Relaxed structures: Hf2PdSi2

In Hf2PdSi2, every Pd atom was replaced by Ni, Ru, Ir or Pt. Each began in the structure of Hf2PdSi2, and the atoms and the lattice relaxed within its symmetry.

Hf2PdSi2 (Immm), relaxed in vdW-DF2 (VASP):
{"group": "Immm", "cell": {"a": 3.9, "b": 5.541, "c": 8.165}, "sites": [["Hf", "4i", 0, 0, 0.2959], ["Pd", "2b", 0, 0.5, 0.5], ["Si", "4g", 0, 0.2854, 0]]}

Hf2PdSi2 (Immm), relaxed in r2SCAN+rVV10 (our DFT code):
{"group": "Immm", "cell": {"a": 3.783, "b": 5.357, "c": 8.067}, "sites": [["Hf", "4i", 0, 0, 0.2961], ["Pd", "2b", 0, 0.5, 0.5], ["Si", "4g", 0, 0.2813, 0]]}

Hf2NiSi2 (Immm), relaxed in PBEsol (our DFT code):
{"group": "Immm", "cell": {"a": 3.635, "b": 5.17, "c": 8.097}, "sites": [["Hf", "4i", 0, 0, 0.2941], ["Ni", "2b", 0, 0.5, 0.5], ["Si", "4g", 0, 0.2674, 0]]}

Hf2NiSi2 (Immm), relaxed in r2SCAN+rVV10 (our DFT code):
{"group": "Immm", "cell": {"a": 3.641, "b": 5.175, "c": 8.12}, "sites": [["Hf", "4i", 0, 0, 0.2944], ["Ni", "2b", 0, 0.5, 0.5], ["Si", "4g", 0, 0.2668, 0]]}

Hf2NiSi2 (Immm), relaxed in HSE06 (our DFT code):
{"group": "Immm", "cell": {"a": 3.633, "b": 5.212, "c": 8.182}, "sites": [["Hf", "4i", 0, 0, 0.2941], ["Ni", "2b", 0, 0.5, 0.5], ["Si", "4g", 0, 0.266, 0]]}

Hf2RuSi2 (Immm), relaxed in PBEsol (our DFT code):
{"group": "Immm", "cell": {"a": 3.803, "b": 5.214, "c": 8.068}, "sites": [["Hf", "4i", 0, 0, 0.2931], ["Ru", "2b", 0, 0.5, 0.5], ["Si", "4g", 0, 0.2725, 0]]}

Hf2RuSi2 (Immm), relaxed in r2SCAN+rVV10 (our DFT code):
{"group": "Immm", "cell": {"a": 3.81, "b": 5.219, "c": 8.098}, "sites": [["Hf", "4i", 0, 0, 0.2933], ["Ru", "2b", 0, 0.5, 0.5], ["Si", "4g", 0, 0.2725, 0]]}

Hf2RuSi2 (Immm), relaxed in HSE06 (our DFT code):
{"group": "Immm", "cell": {"a": 3.812, "b": 5.216, "c": 8.147}, "sites": [["Hf", "4i", 0, 0, 0.2931], ["Ru", "2b", 0, 0.5, 0.5], ["Si", "4g", 0, 0.2715, 0]]}

Hf2IrSi2 (Immm), relaxed in r2SCAN+rVV10 (our DFT code):
{"group": "Immm", "cell": {"a": 3.762, "b": 5.272, "c": 8.126}, "sites": [["Hf", "4i", 0, 0, 0.293], ["Ir", "2b", 0, 0.5, 0.5], ["Si", "4g", 0, 0.2763, 0]]}

Hf2IrSi2 (Immm), relaxed in HSE06 (our DFT code):
{"group": "Immm", "cell": {"a": 3.76, "b": 5.279, "c": 8.187}, "sites": [["Hf", "4i", 0, 0, 0.2928], ["Ir", "2b", 0, 0.5, 0.5], ["Si", "4g", 0, 0.275, 0]]}

Hf2PtSi2 (Immm), relaxed in r2SCAN (our DFT code):
{"group": "Immm", "cell": {"a": 3.78, "b": 5.368, "c": 8.105}, "sites": [["Hf", "4i", 0, 0, 0.2956], ["Pt", "2b", 0, 0.5, 0.5], ["Si", "4g", 0, 0.2826, 0]]}

Hf2PtSi2 (Immm), relaxed in LDA (GPAW):
{"group": "Immm", "cell": {"a": 3.75, "b": 5.311, "c": 7.994}, "sites": [["Hf", "4i", 0, 0, 0.2952], ["Pt", "2b", 0, 0.5, 0.5], ["Si", "4g", 0, 0.2826, 0]]}

Hf2PtSi2 (Immm), relaxed in vdW-DF2 (VASP):
{"group": "Immm", "cell": {"a": 3.877, "b": 5.534, "c": 8.215}, "sites": [["Hf", "4i", 0, 0, 0.295], ["Pt", "2b", 0, 0.5, 0.5], ["Si", "4g", 0, 0.2864, 0]]}

Hf2PtSi2 (Immm), relaxed in r2SCAN+rVV10 (our DFT code):
{"group": "Immm", "cell": {"a": 3.772, "b": 5.355, "c": 8.08}, "sites": [["Hf", "4i", 0, 0, 0.2955], ["Pt", "2b", 0, 0.5, 0.5], ["Si", "4g", 0, 0.2826, 0]]}

Hf2PtSi2 (Immm), relaxed in HSE06 (our DFT code):
{"group": "Immm", "cell": {"a": 3.771, "b": 5.376, "c": 8.131}, "sites": [["Hf", "4i", 0, 0, 0.2952], ["Pt", "2b", 0, 0.5, 0.5], ["Si", "4g", 0, 0.2824, 0]]}

Hf2NiSi2 (Immm), held on the lattice of Hf2PdSi2, relaxed in r2SCAN (our DFT code):
{"group": "Immm", "cell": {"a": 3.792, "b": 5.371, "c": 8.09}, "sites": [["Hf", "4i", 0, 0, 0.296], ["Ni", "2b", 0, 0.5, 0.5], ["Si", "4g", 0, 0.267, 0]]}

Hf2NiSi2 (Immm), held on the lattice of Hf2PdSi2, relaxed in PBEsol (our DFT code):
{"group": "Immm", "cell": {"a": 3.778, "b": 5.341, "c": 8.044}, "sites": [["Hf", "4i", 0, 0, 0.2959], ["Ni", "2b", 0, 0.5, 0.5], ["Si", "4g", 0, 0.2673, 0]]}

Hf2NiSi2 (Immm), held on the lattice of Hf2PdSi2, relaxed in r2SCAN+rVV10 (our DFT code):
{"group": "Immm", "cell": {"a": 3.783, "b": 5.357, "c": 8.067}, "sites": [["Hf", "4i", 0, 0, 0.2959], ["Ni", "2b", 0, 0.5, 0.5], ["Si", "4g", 0, 0.267, 0]]}

Hf2NiSi2 (Immm), held on the lattice of Hf2PdSi2, relaxed in HSE06 (our DFT code):
{"group": "Immm", "cell": {"a": 3.789, "b": 5.382, "c": 8.106}, "sites": [["Hf", "4i", 0, 0, 0.2964], ["Ni", "2b", 0, 0.5, 0.5], ["Si", "4g", 0, 0.2669, 0]]}
